Computed properties of Ga2Al6N7P (P3m1)

The starting structure is that of AlN (P6_3mc), with 1/8 of the N replaced by P and 1/4 of the Al replaced by Ga in one ordered arrangement.

Structure relaxed by r2SCAN in our DFT code. Relaxed separately: PBEsol (our DFT code) and the machine-learned potential SevenNet-l3i5.

Computing times, on virtual CPUs of a shared AMD EPYC server
Method | k-points | One run
r2SCAN (our DFT code) | 12×12×2 | 63 s on 1 CPU
r2SCAN (VASP) | 12×12×2 | not given
PBEsol (our DFT code) | 12×12×2 | 44 s on 1 CPU
LAK (VASP) | 12×12×2 | not given
HISS (our DFT code) | 11×11×2 | 60 s on 6 CPUs
HSE06 (our DFT code) | 11×11×2 | 76 s on 6 CPUs
SevenNet-l3i5 | n/a | under 1 s on 1 CPU
One run is the wall time to compute the 16-atom cell from scratch, at fixed geometry with those k-points, plus any analysis of its bands, orbitals and charges, which differs between methods.

The formation energy's elemental references include orthorhombic P. The hardness isn't simulated, but is estimated as 0.151 times the shear modulus, by Teter's empirical rule. In tests on known covalent crystals, that was typically within 20% of the measured hardness, and at times 50% off. It leaves out the hardening of real samples by alloying, dopants and other defects. The density of states is a broadened average over interpolated bands, and can be 20% or more from the value at the Fermi level itself.

Property | Method and value
Formation energy (eV/atom) | r2SCAN gives −1.195, PBEsol gives −1.074, SevenNet-l3i5 gives −1.071
Bulk modulus (GPa) | PBEsol gives 171, SevenNet-l3i5 gives 158
Vickers hardness estimate (GPa) | PBEsol gives 13.0, SevenNet-l3i5 gives 8.7
Density of states within 0.4 eV of E_F (states/eV per atom) | r2SCAN gives 0.05, PBEsol gives 0.08

At 0 K, PBEsol finds no imaginary vibration at the zone centre, though SevenNet-l3i5 finds it unstable, with imaginary vibration in a supercell of 64 atoms (down to 73i cm⁻¹).

The crystal is trigonal (P3m1). Its primitive cell in POSCAR format:
Ga2Al6N7P
1.0
-3.1957 0 0
1.5978 2.7675 0
0 0 -20.9017
N Al P Ga
7 6 1 2
Direct
0 0 0.7782
0.6667 0.3333 0.8955
0 0 0.5438
0.6667 0.3333 0.661
0.6667 0.3333 0.4264
0 0 0.0126
0.6667 0.3333 0.137
0 0 0.8693
0.6667 0.3333 0.7521
0 0 0.6349
0.6667 0.3333 0.5176
0 0 0.4005
0.6667 0.3333 0.9866
0 0 0.287
0.6667 0.3333 0.2302
0 0 0.1073